Relaxed structures: NiAgCu4

In NiAgCu4, every Ni atom was replaced by Co, Rh or Pt. Each began in the structure of NiAgCu4, and the atoms and the lattice relaxed within its symmetry.

RhAgCu4 (Cm), held on the lattice of NiAgCu4, relaxed in PBE (VASP):
{"group": "Cm", "cell": {"a": 8.296, "b": 3.694, "c": 5.256, "beta": 108.18}, "sites": [["Ag", "2a", 0.1673, 0.5, 0.345], ["Cu", "2a", 0.0015, 0, 0.5116], ["Cu", "2a", 0.1632, 0.5, 0.8344], ["Cu", "2a", 0.3414, 0, 0.6704], ["Cu", "2a", 0.4954, 0.5, 0.988], ["Rh", "2a", 0.3312, 0, 0.1505]]}
